Relaxed structures from a DFT study of As on F's site in MgF2 (P42/mnm)

They can include metastable forms and reference structures, such as a clean host or a free molecule. Learned potentials proposed many of the starting structures, and made any amorphous part.

A periodic cell (AsF51Mg26, net moment 2 μB), relaxed in DD-RSH-CAM:
78
Lattice="9.2388 0 -3.0447 0 4.6194 -9.1341 4.6194 9.2388 0" pbc="T T T"
Mg 6.906 6.899 -10.658
F 8.32 10.126 -10.65
F 8.107 5.335 -10.6
F 10.238 8.448 -10.589
Mg 11.431 11.436 -10.59
F 10.106 12.93 -10.635
Mg 9.219 4.603 -9.153
F 7.846 7.807 -9.157
Mg 4.63 4.674 -9.129
As 1.265 5.92 -9.134
F 5.998 6.08 -9.112
F 10.684 6.067 -9.141
F 3.4 7.993 -9.142
Mg 9.209 9.229 -9.112
Mg 4.724 9.34 -9.132
F 10.592 10.627 -9.057
F 6.084 10.678 -9.138
F 12.402 12.395 -9.113
F 7.821 12.52 -9.135
F 5.528 3.74 -7.615
F 8.313 5.504 -7.632
F 3.838 5.646 -7.558
Mg 6.938 6.94 -7.61
Mg 11.537 6.922 -7.604
F 10.125 8.332 -7.604
F 5.569 8.389 -7.583
F 3.716 10.128 -7.568
F 8.311 10.146 -7.612
F 12.989 10.172 -7.573
Mg 11.543 11.549 -7.587
Mg 6.947 11.585 -7.609
F 5.356 12.749 -7.559
Mg 2.594 7.217 -7.505
F 10.594 5.996 -6.151
F 7.849 3.179 -6.064
F 3.22 3.265 -6.119
Mg 4.662 4.645 -6.086
Mg 9.209 4.601 -6.12
F 6.067 6.049 -6.077
F 7.853 7.838 -6.097
Mg 9.238 9.247 -6.095
F 6.089 10.649 -6.085
F 10.598 10.671 -6.105
Mg 4.697 9.311 -6.038
F 3.308 7.932 -5.939
Mg 2.328 2.328 -4.599
Mg 6.912 2.272 -4.577
F 0.897 3.715 -4.595
F 5.583 3.743 -4.589
F 10.242 3.824 -4.64
F 8.333 5.502 -4.575
F 3.767 5.568 -4.585
Mg 11.435 6.808 -4.619
Mg 6.971 6.952 -4.572
F 10.11 8.298 -4.58
F 12.739 9.954 -4.629
F 8.356 10.156 -4.576
F 5.578 8.371 -4.535
F 3.324 3.314 -3.205
F 6.018 1.405 -3.062
Mg 4.709 4.696 -3.088
F 6.103 6.03 -3.069
Mg 9.257 9.234 -3.057
F 1.473 1.465 -3.049
F 7.865 3.153 -3.048
Mg 9.225 4.569 -3.048
F 10.548 5.954 -3.039
F 12.228 7.574 -3.039
F 3.165 7.778 -3.043
F 7.842 7.864 -3.031
Mg 13.477 8.856 -3.048
Mg 4.618 9.224 -3.026
F 3.841 1.016 -1.577
Mg 2.594 2.589 -1.645
F 5.572 3.76 -1.554
F 3.725 5.51 -1.562
F 5.37 8.128 -1.578
Mg 6.955 6.95 -1.534

A periodic cell (AsF51Mg26, charge -1, net moment 1 μB), relaxed in DD-RSH-CAM:
78
Lattice="9.2388 0 -3.0447 0 4.6194 -9.1341 4.6194 9.2388 0" pbc="T T T"
Mg 6.916 6.914 -10.662
F 8.352 10.124 -10.634
Mg 11.46 11.446 -10.595
F 10.121 12.929 -10.638
F 8.006 5.275 -10.474
F 10.418 8.607 -10.382
Mg 9.225 4.604 -9.159
Mg 4.621 4.653 -9.13
F 5.955 6.104 -9.097
F 10.667 6.056 -9.121
F 7.87 7.816 -9.145
F 3.429 7.883 -9.107
Mg 4.688 9.301 -9.122
Mg 9.233 9.281 -9.075
F 6.062 10.666 -9.138
F 12.47 12.35 -9.093
F 7.835 12.471 -9.13
F 10.564 10.739 -9.018
F 5.552 3.771 -7.611
F 8.302 5.5 -7.633
F 3.751 5.557 -7.589
Mg 6.941 6.94 -7.619
Mg 2.484 7.093 -7.552
F 5.606 8.402 -7.579
F 10.172 8.384 -7.584
F 3.727 10.124 -7.573
F 8.296 10.133 -7.579
F 12.966 10.12 -7.601
Mg 6.936 11.569 -7.609
Mg 11.563 11.562 -7.566
F 5.428 12.828 -7.599
F 10.562 6.119 -6.195
F 3.215 3.233 -6.119
F 7.889 3.184 -6.06
Mg 4.631 4.638 -6.098
Mg 9.25 4.647 -6.147
F 6.047 6.049 -6.086
F 7.873 7.815 -6.095
Mg 9.262 9.24 -6.074
Mg 4.684 9.268 -6.056
F 6.059 10.654 -6.081
F 10.573 10.71 -6.103
F 3.362 7.823 -6.006
F 10.468 3.998 -4.858
F 12.633 9.862 -4.767
Mg 2.333 2.318 -4.584
F 0.924 3.73 -4.618
F 5.523 3.715 -4.648
F 3.739 5.513 -4.571
F 8.368 5.489 -4.582
Mg 11.472 6.805 -4.617
Mg 2.329 6.937 -4.583
Mg 6.984 6.912 -4.572
F 5.596 8.349 -4.553
F 10.133 8.297 -4.565
F 8.344 10.119 -4.573
Mg 6.942 2.285 -4.55
F 3.371 3.195 -3.159
F 1.447 1.429 -3.087
F 6.009 1.386 -3.051
As 9.911 1.892 -3.076
Mg 4.721 4.62 -3.076
F 6.074 6.024 -3.066
F 3.249 7.717 -3.069
Mg 13.633 8.911 -3.067
F 7.467 3.459 -3.036
Mg 9.268 4.472 -3.04
F 10.575 5.961 -3.036
F 12.322 7.611 -3.04
F 7.858 7.83 -3.039
Mg 4.631 9.206 -3.042
Mg 9.26 9.22 -3.047
Mg 2.525 2.488 -1.59
F 3.732 5.497 -1.556
F 5.46 8.197 -1.555
F 3.774 0.933 -1.549
F 5.514 3.731 -1.486
Mg 6.971 6.917 -1.537

A periodic cell (AsF51Mg26, charge -2), relaxed in DD-RSH-CAM:
78
Lattice="9.2388 0 -3.0447 0 4.6194 -9.1341 4.6194 9.2388 0" pbc="T T T"
Mg 7.055 6.905 -10.696
F 8.359 10.141 -10.618
Mg 11.477 11.453 -10.586
F 10.118 12.936 -10.636
F 7.919 5.139 -10.435
F 10.519 8.744 -10.328
Mg 9.241 4.605 -9.177
Mg 4.614 4.683 -9.133
F 5.97 6.11 -9.094
F 3.377 7.847 -9.102
F 7.901 7.824 -9.121
Mg 4.661 9.242 -9.123
Mg 9.259 9.302 -9.067
F 6.059 10.633 -9.138
F 12.513 12.302 -9.064
F 7.836 12.459 -9.13
F 10.674 6.027 -9.039
F 10.54 10.808 -8.994
F 5.558 3.796 -7.615
F 3.715 5.539 -7.593
F 8.306 5.498 -7.637
Mg 6.944 6.938 -7.627
Mg 2.325 7.069 -7.56
F 5.605 8.388 -7.574
F 10.206 8.41 -7.579
F 3.738 10.118 -7.576
F 8.307 10.133 -7.569
F 12.951 10.087 -7.6
Mg 6.926 11.551 -7.622
F 5.445 12.822 -7.61
Mg 11.567 11.573 -7.549
Mg 9.278 4.669 -6.159
F 10.547 6.185 -6.208
F 3.213 3.218 -6.138
F 7.915 3.199 -6.079
Mg 4.623 4.639 -6.104
F 6.051 6.051 -6.09
F 7.882 7.819 -6.1
Mg 4.665 9.245 -6.059
Mg 9.3 9.243 -6.067
F 6.057 10.637 -6.092
F 10.599 10.719 -6.099
F 3.359 7.782 -6.032
F 10.559 4.131 -4.904
F 12.558 9.737 -4.8
F 5.514 3.686 -4.686
Mg 2.355 2.315 -4.603
F 0.943 3.73 -4.626
F 3.754 5.477 -4.557
F 8.377 5.513 -4.604
Mg 11.504 6.791 -4.617
Mg 2.37 6.93 -4.58
Mg 6.986 6.913 -4.575
F 5.592 8.329 -4.563
F 10.142 8.295 -4.552
F 8.366 10.115 -4.585
Mg 7.087 2.273 -4.513
F 1.449 1.391 -3.186
As 9.744 1.981 -3.082
F 3.367 3.149 -3.14
Mg 4.774 4.539 -3.066
F 6.074 6.022 -3.068
F 3.302 7.667 -3.082
Mg 13.624 8.974 -3.064
F 6.048 1.393 -3.048
F 7.357 3.589 -3.046
Mg 9.272 4.505 -3.041
F 10.57 6.004 -3.032
F 12.365 7.598 -3.038
F 7.86 7.827 -3.042
Mg 4.645 9.208 -3.025
Mg 9.272 9.242 -3.038
F 3.74 0.915 -1.551
Mg 2.361 2.454 -1.594
F 3.762 5.478 -1.555
Mg 6.962 6.911 -1.533
F 5.48 8.196 -1.544
F 5.522 3.689 -1.446

A periodic cell (AsF51Mg26, charge +2), relaxed in HSE06:
78
Lattice="9.2388 0 -3.0447 0 4.6194 -9.1341 4.6194 9.2388 0" pbc="T T T"
F 10.201 8.216 -10.689
F 10.312 13.032 -10.75
F 8.357 10.007 -10.648
Mg 11.525 11.402 -10.642
Mg 6.889 7.106 -10.541
F 8.079 5.536 -10.438
Mg 4.709 4.648 -9.152
F 10.656 6.038 -9.197
F 7.974 12.418 -9.18
F 12.527 12.405 -9.213
Mg 9.21 4.655 -9.073
As 0.919 5.081 -9.149
F 5.959 6.143 -9.099
F 3.254 7.803 -9.14
F 7.872 7.86 -9.066
Mg 9.316 9.16 -9.114
Mg 4.654 9.276 -9.119
F 10.627 10.616 -9.131
F 6.044 10.704 -9.132
F 1.193 3.892 -7.74
Mg 11.57 11.556 -7.654
F 5.599 3.758 -7.649
F 3.738 5.526 -7.628
F 8.331 5.535 -7.578
Mg 6.957 6.949 -7.557
F 10.223 8.315 -7.572
F 5.575 8.368 -7.604
F 3.69 10.058 -7.599
F 8.381 10.078 -7.622
F 12.973 10.17 -7.642
Mg 7.095 11.488 -7.63
Mg 2.522 7.031 -7.512
F 7.855 3.247 -6.156
F 6.036 10.713 -6.151
F 3.29 3.204 -6.117
Mg 4.648 4.638 -6.114
Mg 9.25 4.596 -6.086
F 10.631 5.984 -6.102
F 6.019 6.057 -6.07
Mg 9.291 9.237 -6.082
Mg 4.698 9.269 -6.079
F 10.565 10.74 -6.131
F 7.918 7.818 -6.032
F 3.303 7.865 -5.993
F 12.693 10.145 -4.795
Mg 6.875 2.474 -4.687
Mg 2.324 2.32 -4.61
F 10.178 3.614 -4.552
F 0.932 3.72 -4.59
F 5.556 3.814 -4.552
F 3.706 5.541 -4.605
Mg 11.506 6.792 -4.586
Mg 6.953 6.91 -4.558
F 8.332 10.132 -4.569
F 8.316 5.441 -4.541
Mg 2.336 6.914 -4.543
F 5.612 8.387 -4.539
F 10.3 8.404 -4.494
F 6.085 1.37 -3.056
F 3.287 3.248 -3.144
Mg 9.251 4.529 -3.05
Mg 4.613 4.713 -3.072
Mg 9.155 9.217 -3.065
Mg 4.595 9.259 -3.107
F 1.429 1.417 -2.993
F 7.868 3.093 -3.047
F 10.585 5.949 -3.043
F 6.002 6.1 -2.997
F 12.441 7.605 -3.049
F 3.301 7.761 -2.981
F 7.912 7.76 -3.025
Mg 12.238 9.437 -3.042
Mg 2.496 2.42 -1.624
F 5.525 3.79 -1.55
F 3.769 0.926 -1.549
F 3.666 5.449 -1.513
Mg 7.064 6.822 -1.516
F 5.796 8.5 -1.424

A periodic cell (AsF51Mg26, charge +2), relaxed in DD-RSH-CAM:
78
Lattice="9.2388 0 -3.0447 0 4.6194 -9.1341 4.6194 9.2388 0" pbc="T T T"
F 10.2 8.215 -10.681
F 10.279 13.028 -10.74
F 8.394 10.009 -10.649
Mg 11.514 11.41 -10.643
Mg 6.88 7.103 -10.536
F 8.079 5.544 -10.434
Mg 4.706 4.656 -9.15
As 0.967 5.009 -9.154
F 10.655 6.025 -9.2
F 7.997 12.399 -9.182
F 12.496 12.429 -9.202
F 5.974 6.139 -9.089
F 3.232 7.804 -9.145
F 7.855 7.864 -9.068
Mg 9.321 9.154 -9.113
Mg 4.653 9.28 -9.125
F 10.646 10.608 -9.133
F 6.096 10.664 -9.137
Mg 9.166 4.686 -9.031
F 1.247 3.85 -7.798
F 12.972 10.19 -7.665
Mg 11.552 11.569 -7.656
F 5.578 3.763 -7.643
F 3.756 5.542 -7.618
F 10.206 8.298 -7.576
F 5.545 8.367 -7.605
F 3.715 10.092 -7.612
F 8.414 10.074 -7.619
Mg 7.123 11.467 -7.634
F 8.329 5.556 -7.549
Mg 2.52 7.031 -7.51
Mg 6.94 6.965 -7.549
F 3.28 3.202 -6.117
F 7.836 3.253 -6.149
Mg 4.642 4.645 -6.109
Mg 9.247 4.601 -6.072
F 10.649 5.979 -6.101
F 6.03 6.057 -6.061
Mg 9.293 9.233 -6.076
Mg 4.69 9.278 -6.091
F 6.069 10.695 -6.148
F 10.582 10.735 -6.137
F 7.884 7.835 -6.029
F 3.28 7.871 -6.001
F 12.697 10.151 -4.795
Mg 6.867 2.47 -4.687
Mg 2.322 2.327 -4.614
F 10.173 3.617 -4.555
F 0.9 3.724 -4.588
F 5.531 3.798 -4.558
F 3.722 5.548 -4.596
Mg 11.501 6.794 -4.587
Mg 6.946 6.918 -4.554
F 8.352 10.139 -4.559
F 8.338 5.451 -4.539
Mg 2.338 6.911 -4.544
F 5.567 8.385 -4.542
F 10.259 8.39 -4.511
F 6.128 1.348 -3.059
F 3.264 3.258 -3.143
Mg 4.619 4.71 -3.071
F 12.365 7.634 -3.051
Mg 9.16 9.201 -3.064
Mg 4.557 9.286 -3.142
F 1.424 1.416 -2.995
F 7.847 3.115 -3.044
Mg 9.259 4.525 -3.05
F 10.609 5.927 -3.044
F 6.041 6.07 -2.998
F 3.27 7.783 -2.99
F 7.893 7.764 -3.028
Mg 12.29 9.463 -3.04
F 3.787 0.934 -1.561
Mg 2.496 2.419 -1.635
F 5.5 3.772 -1.545
F 3.697 5.479 -1.517
Mg 7.094 6.803 -1.516
F 5.832 8.467 -1.389

A periodic cell (AsF51Mg26, charge +4), relaxed in r2SCAN:
78
Lattice="9.2388 0 -3.0447 0 4.6194 -9.1341 4.6194 9.2388 0" pbc="T T T"
F 8.329 5.645 -10.828
F 10.098 8.08 -10.802
F 8.408 10.092 -10.658
F 10.083 12.963 -10.654
Mg 6.649 6.944 -10.566
Mg 11.44 11.597 -10.621
F 10.684 6.024 -9.22
F 7.766 7.827 -9.225
F 10.709 10.521 -9.177
F 12.451 12.506 -9.188
Mg 9.348 4.537 -9.114
Mg 4.643 4.585 -9.097
F 5.988 6.001 -9.071
F 3.164 7.829 -9.116
Mg 4.663 9.141 -9.103
Mg 9.243 9.165 -9.111
F 6.115 10.642 -9.147
Mg 4.701 11.937 -9.129
F 7.864 12.468 -9.141
F 3.895 10.432 -7.785
F 8.375 5.532 -7.696
Mg 11.589 11.528 -7.65
F 5.538 12.896 -7.677
F 5.525 3.661 -7.588
F 3.701 5.54 -7.641
Mg 6.967 6.921 -7.594
Mg 11.527 6.963 -7.558
F 10.079 8.235 -7.614
F 5.475 8.304 -7.581
F 8.363 10.12 -7.647
F 13.081 10.238 -7.55
Mg 7.141 11.588 -7.548
Mg 2.581 7.055 -7.411
F 10.637 10.553 -6.192
Mg 9.158 4.611 -6.144
Mg 4.647 4.682 -6.09
F 6.07 6.006 -6.103
F 7.841 7.829 -6.099
Mg 9.19 9.219 -6.106
F 6.108 10.69 -6.123
F 7.786 3.189 -6.018
F 3.249 3.311 -6.04
F 10.677 5.92 -6.041
F 3.219 8.054 -5.97
Mg 4.724 9.338 -6.039
Mg 6.593 2.328 -4.714
Mg 2.328 2.343 -4.571
F 8.364 5.48 -4.563
F 3.749 5.692 -4.61
Mg 6.955 6.929 -4.593
Mg 11.422 7.003 -4.595
F 5.602 8.349 -4.574
F 10.087 8.366 -4.583
F 8.381 10.249 -4.559
F 0.883 3.656 -4.521
F 5.515 3.843 -4.506
F 8.33 1.046 -4.4
F 10.077 3.425 -4.378
F 6.012 1.468 -3.055
As 9.322 1.699 -3.05
F 3.215 3.444 -3.123
Mg 4.599 4.848 -3.068
Mg 9.311 4.777 -3.058
F 7.894 7.852 -3.089
Mg 4.726 9.176 -3.07
Mg 9.226 9.265 -3.058
F 8.038 3.018 -3.022
F 10.733 5.988 -3.046
F 6.104 6.062 -3.007
F 3.204 7.91 -2.982
F 12.225 7.995 -3.038
F 1.478 1.403 -2.924
Mg 2.577 2.446 -1.682
F 5.406 3.757 -1.578
Mg 7.123 6.951 -1.576
F 3.757 0.967 -1.483
F 5.53 8.279 -1.455
F 3.868 5.822 -1.341

A periodic cell (AsF51Mg26, charge +1, atomic moments summing to 0.6 μB), relaxed in r2SCAN:
78
Lattice="9.2388 0 -3.0447 0 4.6194 -9.1341 4.6194 9.2388 0" pbc="T T T"
F 10.185 8.213 -10.69
F 8.355 10.04 -10.658
F 10.234 12.967 -10.687
Mg 11.534 11.434 -10.624
Mg 6.882 7.076 -10.542
F 8.117 5.569 -10.4
As 1.09 5.272 -9.29
F 10.682 6.049 -9.175
F 6.05 10.666 -9.153
F 12.438 12.429 -9.154
Mg 4.674 4.645 -9.137
Mg 9.267 4.587 -9.103
F 5.958 6.12 -9.094
F 3.263 7.844 -9.133
F 7.842 7.878 -9.068
Mg 9.284 9.179 -9.116
Mg 4.656 9.28 -9.112
F 10.631 10.587 -9.13
F 7.923 12.444 -9.143
F 5.575 3.745 -7.635
F 8.348 5.531 -7.599
F 3.787 5.563 -7.589
Mg 6.955 6.926 -7.564
F 5.553 8.334 -7.602
F 10.194 8.323 -7.577
F 3.717 10.095 -7.585
F 8.352 10.113 -7.635
F 12.968 10.166 -7.637
Mg 6.99 11.519 -7.589
Mg 11.55 11.548 -7.642
Mg 2.521 7.023 -7.516
F 5.586 12.774 -7.337
F 3.33 3.182 -6.084
F 7.834 3.249 -6.135
Mg 4.652 4.623 -6.096
Mg 9.242 4.606 -6.096
F 6.042 6.026 -6.06
F 10.629 5.998 -6.105
Mg 4.699 9.257 -6.067
Mg 9.246 9.254 -6.092
F 6.138 10.552 -6.06
F 10.534 10.742 -6.137
F 7.884 7.828 -6.045
F 3.289 7.884 -5.996
F 12.638 10.103 -4.848
Mg 6.861 2.434 -4.678
Mg 2.349 2.326 -4.603
F 10.193 3.692 -4.579
F 3.72 5.551 -4.594
Mg 11.498 6.82 -4.585
F 10.229 8.35 -4.555
F 0.942 3.708 -4.535
F 5.554 3.794 -4.525
F 8.316 5.462 -4.544
Mg 2.327 6.923 -4.545
Mg 6.955 6.912 -4.55
F 5.581 8.333 -4.534
F 8.388 10.153 -4.531
F 1.437 1.44 -3.072
F 7.859 3.104 -3.054
F 3.292 3.264 -3.117
Mg 9.252 4.541 -3.055
Mg 4.612 4.718 -3.055
F 12.383 7.67 -3.05
Mg 9.224 9.188 -3.059
Mg 4.624 9.265 -3.098
Mg 7.887 0.268 -3.021
F 6.182 1.287 -3.039
F 10.601 5.949 -3.028
F 6.018 6.084 -2.992
F 3.298 7.761 -2.996
F 7.926 7.761 -3.035
F 3.836 0.962 -1.584
Mg 2.464 2.411 -1.614
F 5.832 8.547 -1.562
F 5.518 3.77 -1.55
F 3.678 5.484 -1.502
Mg 7.043 6.87 -1.501

A periodic cell (AsF51Mg26, charge +2), relaxed in DD-RSH-CAM:
78
Lattice="9.2388 0 -3.0447 0 4.6194 -9.1341 4.6194 9.2388 0" pbc="T T T"
Mg 6.844 6.955 -10.657
F 8.301 10.106 -10.659
Mg 11.466 11.447 -10.657
F 10.138 12.911 -10.681
F 8.182 5.457 -10.613
As 10.576 7.321 -10.627
F 3.478 7.86 -9.36
F 10.345 6.151 -9.26
Mg 4.666 9.427 -9.251
Mg 4.668 4.493 -9.166
F 10.587 10.526 -9.151
Mg 9.083 4.481 -9.135
F 5.902 6.091 -9.072
F 7.76 7.851 -9.107
F 6.043 10.716 -9.118
F 12.394 12.312 -9.15
F 7.86 12.41 -9.141
F 1.077 6.175 -8.953
Mg 9.033 9.338 -9.028
F 10.116 8.329 -7.664
F 5.569 3.639 -7.621
F 0.844 3.748 -7.614
F 3.817 5.345 -7.618
F 8.28 5.448 -7.635
Mg 7.003 6.886 -7.602
Mg 3.873 7.174 -7.607
F 5.416 8.287 -7.603
F 3.679 10.043 -7.615
Mg 11.52 11.48 -7.58
Mg 6.925 11.636 -7.598
F 8.267 10.175 -7.521
F 12.951 10.174 -7.535
F 5.903 6.107 -6.151
F 3.225 3.217 -6.082
F 7.829 3.18 -6.071
Mg 4.678 4.502 -6.073
Mg 9.23 4.579 -6.12
F 10.618 6.028 -6.117
F 7.805 7.844 -6.117
F 10.612 10.617 -6.069
F 6.01 10.736 -6.101
Mg 9.216 9.235 -6.05
Mg 4.671 9.413 -5.97
F 3.468 7.862 -5.854
F 8.247 5.55 -4.685
Mg 2.324 2.337 -4.573
Mg 6.896 2.283 -4.556
F 0.893 3.73 -4.608
F 5.551 3.731 -4.555
F 3.683 5.517 -4.621
Mg 11.468 6.898 -4.56
Mg 6.884 6.994 -4.587
F 10.104 8.309 -4.556
F 10.131 3.73 -4.508
Mg 2.373 6.986 -4.465
F 5.597 8.464 -4.509
F 8.298 10.133 -4.548
F 12.893 10.115 -4.519
Mg 9.008 4.723 -3.163
F 7.791 3.214 -3.053
F 3.235 3.254 -3.09
Mg 4.623 4.667 -3.088
F 6.003 6.087 -3.068
F 5.966 1.417 -3.019
F 1.399 1.476 -3.014
F 10.57 5.91 -3.028
F 12.386 7.716 -3.019
F 7.839 7.818 -3.045
F 3.208 7.862 -2.973
Mg 13.673 9.146 -3.019
Mg 9.212 9.236 -3.042
Mg 4.625 9.278 -2.978
Mg 2.385 2.378 -1.609
F 5.584 3.839 -1.565
F 3.695 5.58 -1.584
F 3.667 0.869 -1.478
Mg 6.907 6.986 -1.538
F 5.517 8.395 -1.448

A periodic cell (AsF51Mg26, charge +3, atomic moments summing to 0.6 μB), relaxed in r2SCAN:
78
Lattice="9.2388 0 -3.0447 0 4.6194 -9.1341 4.6194 9.2388 0" pbc="T T T"
F 8.424 5.746 -10.701
F 10.094 8.251 -10.678
F 8.423 10.161 -10.656
F 10.017 12.939 -10.655
Mg 6.797 7.068 -10.643
Mg 11.342 11.539 -10.607
F 6.027 6.04 -9.178
F 10.661 5.981 -9.168
F 7.766 7.902 -9.165
F 6.108 10.6 -9.165
F 7.786 12.519 -9.154
F 12.402 12.491 -9.204
Mg 9.304 4.529 -9.098
Mg 4.614 4.654 -9.129
F 1.331 6.063 -9.129
F 3.14 7.866 -9.132
Mg 4.636 9.056 -9.142
Mg 9.258 9.2 -9.124
F 10.696 10.557 -9.096
Mg 4.65 11.818 -9.13
F 3.86 10.393 -7.811
F 8.359 5.508 -7.667
F 3.694 5.598 -7.655
F 5.487 3.686 -7.61
Mg 6.967 6.913 -7.62
Mg 11.514 6.984 -7.621
F 5.494 8.3 -7.617
F 10.112 8.3 -7.597
F 8.418 10.188 -7.626
F 13.037 10.174 -7.605
Mg 11.566 11.544 -7.6
Mg 7.119 11.578 -7.551
F 5.464 12.771 -7.639
Mg 2.356 7.005 -7.531
F 3.185 3.335 -6.05
Mg 9.217 4.601 -6.103
Mg 4.587 4.719 -6.12
F 6.074 5.981 -6.136
F 10.675 5.95 -6.126
F 7.849 7.858 -6.134
F 3.182 7.987 -6.088
Mg 4.661 9.307 -6.134
Mg 9.224 9.261 -6.09
F 6.098 10.638 -6.118
F 7.815 3.205 -6.035
F 12.406 7.927 -6.009
F 10.711 10.605 -6.029
F 5.562 8.265 -4.716
Mg 2.308 2.333 -4.557
Mg 6.708 2.519 -4.591
F 10.097 3.638 -4.557
F 5.394 3.832 -4.551
F 8.376 5.539 -4.575
F 3.732 5.713 -4.597
Mg 6.978 6.908 -4.635
Mg 11.33 6.926 -4.61
F 10.047 8.337 -4.564
F 8.369 10.257 -4.557
F 0.853 3.621 -4.538
As 8.895 0.776 -3.29
Mg 4.746 9.061 -3.23
F 6.147 1.356 -3.068
F 7.766 3.261 -3.056
F 3.155 3.372 -3.062
Mg 9.234 4.604 -3.057
Mg 4.545 4.804 -3.074
F 7.798 7.927 -3.112
Mg 9.207 9.293 -3.053
F 1.374 1.327 -2.95
F 6.07 6.045 -3.046
F 10.645 5.956 -3.045
F 12.16 7.938 -3.037
Mg 2.37 2.401 -1.598
F 5.398 3.746 -1.616
Mg 7.12 6.934 -1.609
F 3.725 1.005 -1.526
F 5.446 8.167 -1.55
F 3.827 5.806 -1.344

A periodic cell (AsF51Mg26, charge +3, atomic moments summing to 0.6 μB), relaxed in r2SCAN:
78
Lattice="9.2388 0 -3.0447 0 4.6194 -9.1341 4.6194 9.2388 0" pbc="T T T"
F 10.379 13.102 -10.828
F 10.247 8.28 -10.669
F 8.154 5.445 -10.632
Mg 6.938 7.107 -10.558
F 8.363 9.969 -10.585
Mg 11.527 11.354 -10.606
F 1.464 5.967 -9.151
F 10.602 5.955 -9.243
F 7.985 12.374 -9.179
F 12.511 12.432 -9.212
Mg 4.723 4.647 -9.133
F 6.027 6.102 -9.116
F 3.276 7.791 -9.144
F 7.965 7.751 -9.057
Mg 9.373 9.108 -9.095
Mg 4.631 9.253 -9.109
F 10.603 10.641 -9.092
F 5.977 10.814 -9.095
Mg 9.057 4.76 -8.954
As 5.435 13.534 -8.898
F 3.686 5.481 -7.659
F 5.592 3.742 -7.625
F 10.275 8.288 -7.551
F 5.619 8.417 -7.613
F 3.677 10.028 -7.573
F 8.428 9.986 -7.605
F 12.943 10.156 -7.636
Mg 7.185 11.365 -7.606
Mg 11.565 11.55 -7.612
F 8.238 5.546 -7.463
Mg 2.468 7 -7.544
Mg 6.936 6.989 -7.526
F 3.22 3.23 -6.159
F 5.992 10.743 -6.174
F 7.904 3.186 -6.119
Mg 4.625 4.642 -6.106
F 10.598 6.013 -6.099
F 5.952 6.098 -6.072
Mg 4.685 9.236 -6.058
Mg 9.34 9.195 -6.056
F 10.639 10.677 -6.066
Mg 9.231 4.61 -6.033
F 3.309 7.797 -6.012
F 7.932 7.816 -5.985
Mg 2.269 2.355 -4.609
Mg 6.925 2.47 -4.625
F 0.882 3.767 -4.585
F 5.556 3.787 -4.582
F 3.676 5.481 -4.575
Mg 11.526 6.739 -4.59
F 8.296 10.142 -4.627
F 10.192 3.698 -4.546
F 8.283 5.448 -4.503
Mg 2.357 6.879 -4.543
Mg 6.913 6.901 -4.549
F 5.591 8.395 -4.498
F 12.769 10.076 -4.527
F 10.384 8.476 -4.351
F 3.291 3.184 -3.114
Mg 4.628 4.64 -3.063
Mg 4.548 9.299 -3.067
Mg 8.998 9.302 -3.054
F 1.384 1.431 -3.013
F 5.955 1.5 -3.011
F 7.878 3.142 -3.026
Mg 9.257 4.547 -3.028
F 10.579 5.997 -3.025
F 5.989 6.063 -2.995
F 12.541 7.551 -3.023
F 7.9 7.748 -3.011
Mg 11.792 9.274 -3.036
F 3.283 7.773 -2.944
Mg 2.401 2.406 -1.595
F 3.67 0.876 -1.468
F 5.591 3.83 -1.499
F 3.669 5.41 -1.517
Mg 7.083 6.744 -1.542
F 5.782 8.433 -1.475
